Relaxed structures: WS2

A uniaxial stress strained WS2 along [1-100]. Positive strain is tensile. The atoms and the rest of the lattice relaxed, so that the only stress is the imposed one.

WS2 (R3m), relaxed in optB86b-vdW (VASP):
{"group": "R3m", "cell": {"a": 3.169, "c": 18.599}, "sites": [["S", "3a", 0, 0, 0.2493], ["S", "3a", 0, 0, 0.4188], ["W", "3a", 0, 0, 0.0007]]}

WS2 (R3m), relaxed in optB88-vdW (CP2K):
{"group": "R3m", "cell": {"a": 3.192, "c": 18.642}, "sites": [["S", "3a", 0, 0, 0.5816], ["S", "3a", 0, 0, 0.7504], ["W", "3a", 0, 0, 0.9993]]}

WS2 (R3m), -0.8% uniaxial strain along [1-100], relaxed in HSE06+D3 (VASP):
{"group": "Cm", "cell": {"a": 5.403, "b": 3.15, "c": 6.575, "beta": 106.05}, "sites": [["S", "2a", 0.0828, 0.5, 0.7511], ["S", "2a", 0.2488, 0.5, 0.2448], ["W", "2a", 0.4997, 0.5, 0.998]]}

WS2 (R3m), -0.8% uniaxial strain along [1-100], relaxed in rVV10 (our DFT code):
{"group": "Cm", "cell": {"a": 5.526, "b": 3.222, "c": 6.501, "beta": 106.61}, "sites": [["S", "2a", 0.0801, 0.5, 0.7432], ["S", "2a", 0.2514, 0.5, 0.2527], ["W", "2a", 0.4997, 0.5, 0.998]]}

WS2 (R3m), -0.8% uniaxial strain along [1-100], relaxed in r2SCAN+D3(BJ) (our DFT code):
{"group": "Cm", "cell": {"a": 5.445, "b": 3.175, "c": 6.468, "beta": 106.44}, "sites": [["S", "2a", 0.0811, 0.5, 0.746], ["S", "2a", 0.2505, 0.5, 0.2499], ["W", "2a", 0.4997, 0.5, 0.998]]}

WS2 (R3m), -0.8% uniaxial strain along [1-100], relaxed in optB88-vdW (CP2K):
{"group": "Cm", "cell": {"a": 5.485, "b": 3.199, "c": 6.493, "beta": 106.52}, "sites": [["S", "2a", 0.0806, 0.5, 0.7447], ["S", "2a", 0.251, 0.5, 0.2512], ["W", "2a", 0.4997, 0.5, 0.998]]}

WS2 (R3m), -1.6% uniaxial strain along [1-100], relaxed in HSE06+D3 (VASP):
{"group": "Cm", "cell": {"a": 5.359, "b": 3.156, "c": 6.585, "beta": 106.1}, "sites": [["S", "2a", 0.0815, 0.5, 0.7509], ["S", "2a", 0.2497, 0.5, 0.245], ["W", "2a", 0.0001, 0, 0.998]]}

WS2 (R3m), -1.6% uniaxial strain along [1-100], relaxed in rVV10 (our DFT code):
{"group": "Cm", "cell": {"a": 5.481, "b": 3.229, "c": 6.513, "beta": 106.62}, "sites": [["S", "2a", 0.079, 0.5, 0.7431], ["S", "2a", 0.2522, 0.5, 0.2528], ["W", "2a", 0.0001, 0, 0.998]]}

WS2 (R3m), -1.6% uniaxial strain along [1-100], relaxed in r2SCAN+D3(BJ) (our DFT code):
{"group": "Cm", "cell": {"a": 5.402, "b": 3.181, "c": 6.479, "beta": 106.46}, "sites": [["S", "2a", 0.0799, 0.5, 0.7459], ["S", "2a", 0.2513, 0.5, 0.25], ["W", "2a", 0.0001, 0, 0.998]]}

WS2 (R3m), -1.6% uniaxial strain along [1-100], relaxed in optB88-vdW (CP2K):
{"group": "Cm", "cell": {"a": 5.441, "b": 3.205, "c": 6.505, "beta": 106.55}, "sites": [["S", "2a", 0.0793, 0.5, 0.7446], ["S", "2a", 0.2518, 0.5, 0.2513], ["W", "2a", 0.0001, 0, 0.998]]}

WS2 (R3m), -2.4% uniaxial strain along [1-100], relaxed in HSE06+D3 (VASP):
{"group": "Cm", "cell": {"a": 5.316, "b": 3.162, "c": 6.598, "beta": 106.21}, "sites": [["S", "2a", 0.0797, 0.5, 0.7507], ["S", "2a", 0.251, 0.5, 0.2452], ["W", "2a", 0.0005, 0, 0.998]]}

WS2 (R3m), -2.4% uniaxial strain along [1-100], relaxed in rVV10 (our DFT code):
{"group": "Cm", "cell": {"a": 5.437, "b": 3.235, "c": 6.525, "beta": 106.67}, "sites": [["S", "2a", 0.0776, 0.5, 0.743], ["S", "2a", 0.2531, 0.5, 0.2529], ["W", "2a", 0.0006, 0, 0.998]]}

WS2 (R3m), -2.4% uniaxial strain along [1-100], relaxed in r2SCAN+D3(BJ) (our DFT code):
{"group": "Cm", "cell": {"a": 5.358, "b": 3.188, "c": 6.49, "beta": 106.52}, "sites": [["S", "2a", 0.0785, 0.5, 0.7457], ["S", "2a", 0.2522, 0.5, 0.2502], ["W", "2a", 0.0006, 0, 0.998]]}

WS2 (R3m), -2.4% uniaxial strain along [1-100], relaxed in optB86b-vdW (VASP):
{"group": "Cm", "cell": {"a": 5.358, "b": 3.188, "c": 6.501, "beta": 106.53}, "sites": [["S", "2a", 0.0774, 0.5, 0.7433], ["S", "2a", 0.2532, 0.5, 0.2526], ["W", "2a", 0.0007, 0, 0.998]]}

WS2 (R3m), -2.4% uniaxial strain along [1-100], relaxed in optB88-vdW (CP2K):
{"group": "Cm", "cell": {"a": 5.397, "b": 3.212, "c": 6.518, "beta": 106.64}, "sites": [["S", "2a", 0.0778, 0.5, 0.7445], ["S", "2a", 0.253, 0.5, 0.2514], ["W", "2a", 0.0006, 0, 0.998]]}

WS2 (R3m), -2.4% uniaxial strain along [1-100], other dimensions held, relaxed in HSE06+D3 (VASP):
{"group": "Cm", "cell": {"a": 5.316, "b": 3.144, "c": 6.554, "beta": 105.69}, "sites": [["S", "2a", 0.2516, 0, 0.7534], ["S", "2a", 0.4174, 0, 0.2507], ["W", "2a", 0.4997, 0.5, 0.002]]}

WS2 (R3m), -2.4% uniaxial strain along [1-100], other dimensions held, relaxed in rVV10 (our DFT code):
{"group": "Cm", "cell": {"a": 5.437, "b": 3.216, "c": 6.477, "beta": 106.25}, "sites": [["S", "2a", 0.2489, 0, 0.7454], ["S", "2a", 0.4201, 0, 0.2587], ["W", "2a", 0.4997, 0.5, 0.002]]}

WS2 (R3m), -2.4% uniaxial strain along [1-100], other dimensions held, relaxed in r2SCAN+D3(BJ) (our DFT code):
{"group": "Cm", "cell": {"a": 5.358, "b": 3.169, "c": 6.446, "beta": 106.08}, "sites": [["S", "2a", 0.2498, 0, 0.7482], ["S", "2a", 0.4192, 0, 0.2559], ["W", "2a", 0.4997, 0.5, 0.002]]}

WS2 (R3m), -2.4% uniaxial strain along [1-100], other dimensions held, relaxed in optB88-vdW (CP2K):
{"group": "Cm", "cell": {"a": 5.397, "b": 3.193, "c": 6.47, "beta": 106.14}, "sites": [["S", "2a", 0.2494, 0, 0.747], ["S", "2a", 0.4196, 0, 0.2571], ["W", "2a", 0.4997, 0.5, 0.002]]}
